Mg5Rh6Sn (Cmmm)

The starting structure is a calculated one from the Alexandria database (agm006088879).

How was it computed?
r2SCAN: meta-GGA DFT (our DFT code), gave the structure
HSE06: hybrid DFT (our DFT code), at the r2SCAN geometry
PBEsol: plane-wave DFT (our DFT code), relaxed for itself
MACE-MPA-0: machine-learned potential, relaxed for itself

Computing times, on virtual CPUs of a shared AMD EPYC server
Method | k-points | One run
r2SCAN (our DFT code) | 8×8×5 | 97 s on 1 CPU
r2SCAN (VASP) | 8×8×5 | not given
PBEsol (our DFT code) | 8×8×5 | 61 s on 1 CPU
rMS-RPBEl (VASP) | 8×8×5 | not given
r2SCAN+D3(BJ) (our DFT code) | 8×8×5 | 67 s on 1 CPU
HSE06 (our DFT code) | 8×8×5 | 92 s on 12 CPUs
HISS (our DFT code) | 8×8×5 | 62 s on 12 CPUs
MACE-MPA-0 | n/a | under 1 s on 1 CPU
One run is the wall time to compute the 12-atom cell from scratch, at fixed geometry with those k-points, plus any analysis of its bands, orbitals and charges, which differs between methods.

HSE06 tends to make a metal's bands too wide and its moments too large, so a GGA is often nearer to measurement. The density of states is a broadened average over interpolated bands, and can be 20% or more from the value at the Fermi level itself.

What does the calculation predict?
Formation energy (eV/atom): r2SCAN gives −0.572, PBEsol gives −0.505, MACE-MPA-0 gives −0.571
Volume per atom (Å³): r2SCAN gives 15.00, PBEsol gives 14.87, MACE-MPA-0 gives 15.53
Bulk modulus (GPa): PBEsol gives 139, MACE-MPA-0 gives 118
Density of states within 0.4 eV of E_F (states/eV per atom): r2SCAN gives 0.43, HSE06 gives 0.32, PBEsol gives 0.52
Shear modulus (GPa): PBEsol gives 75, MACE-MPA-0 gives 65
Debye temperature from elasticity (K): PBEsol gives 414, MACE-MPA-0 gives 387
Highest phonon at Γ (cm⁻¹): PBEsol gives 332, MACE-MPA-0 gives 283

It has no band gap in r2SCAN, and the states at the Fermi level are mainly Rh d. It has none in HSE06 or HISS either.

What is known of its stability?
At 0 K, PBEsol finds no imaginary vibration at the zone centre.

Where are the atoms?
data_Mg5Rh6Sn
_symmetry_space_group_name_H-M 'Cmmm'
_symmetry_Int_Tables_number 65
_cell_length_a 4.399
_cell_length_b 13.178
_cell_length_c 6.211
_cell_angle_alpha 90
_cell_angle_beta 90
_cell_angle_gamma 90
loop_
_atom_site_label
_atom_site_fract_x
_atom_site_fract_y
_atom_site_fract_z
Mg1 0 0 0
Mg2 0 0.3338 0
Mg3 0 0.33 0.5
Rh1 0 0.5 0.2514
Rh2 0 0.1658 0.249
Sn1 0 0 0.5